ZrRuSb (P31m)

This crystal was built from ZrRuP (P-62m) by replacing P by Sb.

Structure relaxed by r2SCAN in the program VASP. Relaxed separately: PBEsol (Quantum ESPRESSO), the machine-learned potential PET-OMat-S and AM05 (VASP).

Computing times, on virtual CPUs of a shared Intel Xeon server
Method | k-points | One run
r2SCAN (VASP) | 6×6×8 | not given
r2SCAN (GPAW) | 6×6×8 | 5.3 min on 8 CPUs
PBEsol (Quantum ESPRESSO) | 6×6×8 | not given
AM05 (VASP) | 6×6×8 | not given
rSCAN (VASP) | 6×6×8 | not given
PET-OMat-S | n/a | under 1 s on 1 CPU
One run is the wall time to compute the 9-atom cell from scratch, at fixed geometry with those k-points, plus any analysis of its bands, orbitals and charges, which differs between methods.

The density of states is a broadened average over interpolated bands, and can be 20% or more from the value at the Fermi level itself.

data_ZrRuSb
_symmetry_space_group_name_H-M 'P31m'
_symmetry_Int_Tables_number 157
_cell_length_a 6.821
_cell_length_b 6.821
_cell_length_c 4.281
_cell_angle_alpha 90
_cell_angle_beta 90
_cell_angle_gamma 120
loop_
_atom_site_label
_atom_site_fract_x
_atom_site_fract_y
_atom_site_fract_z
Sb1 0.3333 0.6667 0.5526
Sb2 0 0 0.9372
Zr1 0 0.5731 0.052
Ru1 0 0.245 0.4339

Method | Formation energy (eV/atom) | Volume per atom (Å³) | Bulk modulus (GPa) | Density of states at E_F (states/eV per atom)
r2SCAN | −0.641 | 19.17 | n/a | 0.43
PBEsol | −0.585 | 18.67 | n/a | 0.50
PET-OMat-S | −0.538 | 19.35 | 136 | n/a
AM05 | −0.589 | 18.55 | n/a | 0.50

It has no band gap in r2SCAN, and the states at the Fermi level are mainly Ru d and Zr d.

At 0 K, PET-OMat-S finds a vibration that is very soft or unstable.